Relaxed structures: MgMoO4

In MgMoO4, one Mg atom in 8 (site 1 of 2) was replaced by Se or Pt. All runs used one cell of 48 atoms, in which the atoms and the lattice relaxed.

Se substituting for Mg (site 1 of 2) in MgMoO4 (C2/m), 1 in 8, relaxed in HSE06:
48
Lattice="3.1546 -4.7158 6.8008 3.2105 4.8502 6.8697 -10.1146 -0.0595 -0.0648" pbc="T T T"
Mo -2.768 0.233 0.953
Mg -8.732 -0.073 2.322
O -7.271 -1.456 2.62
O -7.208 1.33 2.597
O -2.347 0.631 2.653
Mo -0.955 2.274 3.234
Mo -6.009 -2.385 3.39
Mo -6.038 2.337 3.369
O -4.773 -1.368 4.053
O -4.848 1.342 4.113
O 0.633 0.312 4.294
Mg -3.299 -0.013 4.425
O -1.711 -1.488 4.64
O -6.849 3.232 4.712
O -1.958 1.601 4.809
Mo 0.978 0.059 6.009
O 1.736 -1.479 6.186
O -3.346 -3.167 6.339
O -3.389 -0.323 6.481
Se -1.656 2.092 6.487
O -2.578 3.661 6.475
Mg -7.002 -2.951 6.619
O 1.939 1.369 6.603
Mg -1.92 -1.702 6.781
Mg -6.903 2.968 6.78
O -5.93 -1.285 6.969
O -0.512 -0.09 7.03
O -5.39 4.606 7.039
O -0.653 -3.262 7.108
O -5.488 1.549 7.063
Mo -4.86 -0.023 7.456
O -0.408 3.651 8.042
O 3.146 -3.186 8.702
O -2.018 -1.473 8.891
O 2.979 3.345 8.921
O -2.016 1.413 9.122
O -4.632 -0.159 9.189
Mg -0.537 0.017 9.173
O 1.108 -1.342 9.315
O 1.007 1.365 9.568
Mo 2.244 2.362 10.234
O 3.335 -1.472 10.88
O 3.481 1.38 10.941
O -0.986 -0.114 11.199
Mg 4.988 0.035 11.228
O -3.561 1.468 11.554
Mo -0.721 0.108 12.882
O 4.989 0.131 13.448

Se substituting for Mg (site 1 of 2) in MgMoO4 (C2/m), 1 in 8, relaxed in PBEsol:
48
Lattice="3.065 -4.6718 6.7644 3.1375 4.8478 6.8545 -10.0461 -0.0779 0.0238" pbc="T T T"
Mo -2.69 0.185 1.006
Mg -8.724 -0.051 2.377
O -7.208 1.329 2.64
O -7.291 -1.438 2.692
O -2.316 0.609 2.727
Mo -0.95 2.253 3.271
Mo -6.008 -2.389 3.426
O -4.738 -1.383 4.076
O 0.498 0.44 4.238
O -4.856 1.317 4.175
Mg -3.304 -0.002 4.472
O -1.713 -1.461 4.694
O -6.828 3.205 4.806
O -1.994 1.615 4.859
Mo 0.874 0.121 5.963
O 1.605 -1.453 6.08
O -3.406 -3.112 6.332
O -3.402 -0.3 6.519
Mg -7.033 -2.934 6.643
O 1.886 1.389 6.591
Se -1.649 2.062 6.555
O -2.605 3.664 6.596
Mg -1.959 -1.713 6.804
O -5.987 -1.243 6.948
Mg -6.898 2.984 6.854
O -0.602 -0.032 7.037
O -0.705 -3.285 7.12
O -5.438 4.606 7.106
O -5.481 1.586 7.19
Mo -4.878 -0.026 7.51
O -0.383 3.563 8.07
O 3.034 -3.104 8.63
O -2.053 -1.466 8.879
O 2.838 3.409 8.891
O -2.118 1.404 9.097
O -4.643 -0.265 9.25
Mg -0.619 0.018 9.195
O 0.993 -1.317 9.316
O 0.887 1.384 9.579
Mo -2.964 -2.325 10.182
Mo 2.137 2.403 10.224
O 3.246 -1.411 10.888
O 3.411 1.421 10.89
O -1.1 -0.152 11.2
Mg 4.85 0.032 11.186
O -3.626 1.448 11.578
Mo -0.845 0.129 12.896
O 4.872 0.164 13.388

Se substituting for Mg (site 1 of 2) in MgMoO4 (C2/m), 1 in 8, relaxed in r2SCAN:
48
Lattice="3.0874 -4.6849 6.7655 3.1439 4.8446 6.8515 -10.0453 -0.0609 0.0021" pbc="T T T"
Mo -2.722 0.194 0.991
Mg -8.712 -0.057 2.368
O -7.198 1.327 2.619
O -7.282 -1.45 2.673
O -2.323 0.641 2.699
Mo -5.988 -2.384 3.413
Mo -6.024 2.343 3.406
O -4.722 -1.37 4.053
O -4.847 1.323 4.169
O 0.538 0.393 4.259
Mg -3.29 0.008 4.454
O -1.707 -1.45 4.678
O -2.005 1.659 4.831
O -6.838 3.213 4.779
Mo 0.91 0.07 5.979
O 1.634 -1.507 6.098
O -3.423 -3.095 6.282
O -3.389 -0.296 6.5
Se -1.675 2.12 6.514
Mg -6.99 -2.932 6.638
O 1.91 1.35 6.609
O -2.57 3.719 6.579
Mg -1.952 -1.71 6.786
Mg -6.902 2.983 6.829
O -5.971 -1.22 6.942
O -0.567 -0.078 7.033
O -0.737 -3.314 7.096
O -5.449 1.619 7.142
O -5.433 4.616 7.083
Mo -4.862 0.005 7.486
O -0.376 3.564 8.105
O 3.082 -3.126 8.643
O -2.042 -1.474 8.867
O 2.859 3.39 8.886
O -2.091 1.392 9.102
O -4.636 -0.208 9.228
Mg -0.598 0.012 9.167
O 1.043 -1.303 9.261
O 0.903 1.371 9.59
Mo 2.143 -2.402 10.009
Mo 2.155 2.392 10.223
O 3.273 -1.411 10.875
O 3.428 1.42 10.903
O -1.07 -0.191 11.179
Mg 4.878 0.035 11.191
O -3.579 1.447 11.575
Mo -0.828 0.134 12.867
O 4.882 0.147 13.389

Pt substituting for Mg (site 1 of 2) in MgMoO4 (C2/m), 1 in 8, spin-polarized, relaxed in HSE06:
{"group": "C2", "cell": {"a": 14.941, "b": 9.404, "c": 10.297, "beta": 115.0}, "sites": [["Mg", "2a", 0, 0.1794, 0], ["Mg", "2a", 0, 0.8186, 0], ["Mg", "2b", 0, 0.3187, 0.5], ["Mg", "4c", 0.1793, 0.9993, 0.978], ["Mg", "4c", 0.1808, 0.498, 0.4776], ["Mo", "4c", 0.0471, 0.0047, 0.3173], ["Mo", "4c", 0.0482, 0.4992, 0.82], ["Mo", "4c", 0.247, 0.2529, 0.2465], ["Mo", "4c", 0.2495, 0.7479, 0.2497], ["O", "4c", 0.0105, 0.8549, 0.3776], ["O", "4c", 0.0133, 0.6523, 0.8788], ["O", "4c", 0.0163, 0.159, 0.3796], ["O", "4c", 0.019, 0.3468, 0.8863], ["O", "4c", 0.0194, 0.0016, 0.8788], ["O", "4c", 0.021, 0.4892, 0.3764], ["O", "4c", 0.1513, 0.1532, 0.1099], ["O", "4c", 0.1529, 0.8452, 0.1104], ["O", "4c", 0.1541, 0.3462, 0.6131], ["O", "4c", 0.161, 0.6522, 0.6124], ["O", "4c", 0.175, 0.9974, 0.3801], ["O", "4c", 0.176, 0.5028, 0.8784], ["O", "4c", 0.1938, 0.3593, 0.331], ["O", "4c", 0.1971, 0.6452, 0.338], ["O", "4c", 0.1976, 0.1424, 0.8362], ["O", "4c", 0.1979, 0.8536, 0.8397], ["Pt", "2b", 0, 0.6767, 0.5]]}

Pt substituting for Mg (site 1 of 2) in MgMoO4 (C2/m), 1 in 8, spin-polarized, relaxed in PBEsol:
{"group": "C2", "cell": {"a": 14.878, "b": 9.36, "c": 10.284, "beta": 114.56}, "sites": [["Mg", "2a", 0, 0.1795, 0], ["Mg", "2a", 0, 0.8199, 0], ["Mg", "2b", 0, 0.3184, 0.5], ["Mg", "4c", 0.1788, 0.9997, 0.9775], ["Mg", "4c", 0.1802, 0.4983, 0.4774], ["Mo", "4c", 0.0476, 0.0024, 0.3165], ["Mo", "4c", 0.0485, 0.5005, 0.8183], ["Mo", "4c", 0.2475, 0.2511, 0.2468], ["Mo", "4c", 0.2497, 0.7502, 0.2502], ["O", "4c", 0.0112, 0.8495, 0.3783], ["O", "4c", 0.0121, 0.6548, 0.8778], ["O", "4c", 0.0165, 0.1584, 0.3799], ["O", "4c", 0.0182, 0.3459, 0.8847], ["O", "4c", 0.0195, 0.0005, 0.8799], ["O", "4c", 0.0209, 0.4916, 0.3788], ["O", "4c", 0.1506, 0.1524, 0.1086], ["O", "4c", 0.1522, 0.8464, 0.1095], ["O", "4c", 0.1523, 0.3478, 0.6116], ["O", "4c", 0.1579, 0.652, 0.6103], ["O", "4c", 0.1769, 0.9963, 0.3775], ["O", "4c", 0.1776, 0.5038, 0.877], ["O", "4c", 0.1933, 0.3591, 0.3322], ["O", "4c", 0.1959, 0.8535, 0.8395], ["O", "4c", 0.1963, 0.1427, 0.8359], ["O", "4c", 0.1963, 0.6459, 0.3392], ["Pt", "2b", 0, 0.6761, 0.5]]}

Pt substituting for Mg (site 1 of 2) in MgMoO4 (C2/m), 1 in 8, spin-polarized, relaxed in r2SCAN:
{"group": "C2", "cell": {"a": 14.873, "b": 9.375, "c": 10.282, "beta": 114.53}, "sites": [["Mg", "2a", 0, 0.179, 0], ["Mg", "2a", 0, 0.8196, 0], ["Mg", "2b", 0, 0.3189, 0.5], ["Mg", "4c", 0.1787, 0.9995, 0.9779], ["Mg", "4c", 0.1804, 0.4977, 0.4775], ["Mo", "4c", 0.0475, 0.0042, 0.3162], ["Mo", "4c", 0.0486, 0.4999, 0.8191], ["Mo", "4c", 0.247, 0.2515, 0.2461], ["Mo", "4c", 0.2496, 0.7494, 0.2502], ["O", "4c", 0.0091, 0.8534, 0.3767], ["O", "4c", 0.0121, 0.6543, 0.8776], ["O", "4c", 0.0172, 0.1608, 0.3795], ["O", "4c", 0.0195, 0.3453, 0.8862], ["O", "4c", 0.0198, 0.0012, 0.8802], ["O", "4c", 0.0213, 0.4893, 0.3776], ["O", "4c", 0.1502, 0.1518, 0.1094], ["O", "4c", 0.1522, 0.8457, 0.1096], ["O", "4c", 0.1526, 0.3475, 0.6124], ["O", "4c", 0.1599, 0.6517, 0.611], ["O", "4c", 0.1766, 0.9947, 0.3785], ["O", "4c", 0.1775, 0.5047, 0.8769], ["O", "4c", 0.1926, 0.3596, 0.3309], ["O", "4c", 0.1964, 0.1422, 0.8361], ["O", "4c", 0.1965, 0.6461, 0.34], ["O", "4c", 0.1967, 0.8525, 0.8414], ["Pt", "2b", 0, 0.6763, 0.5]]}
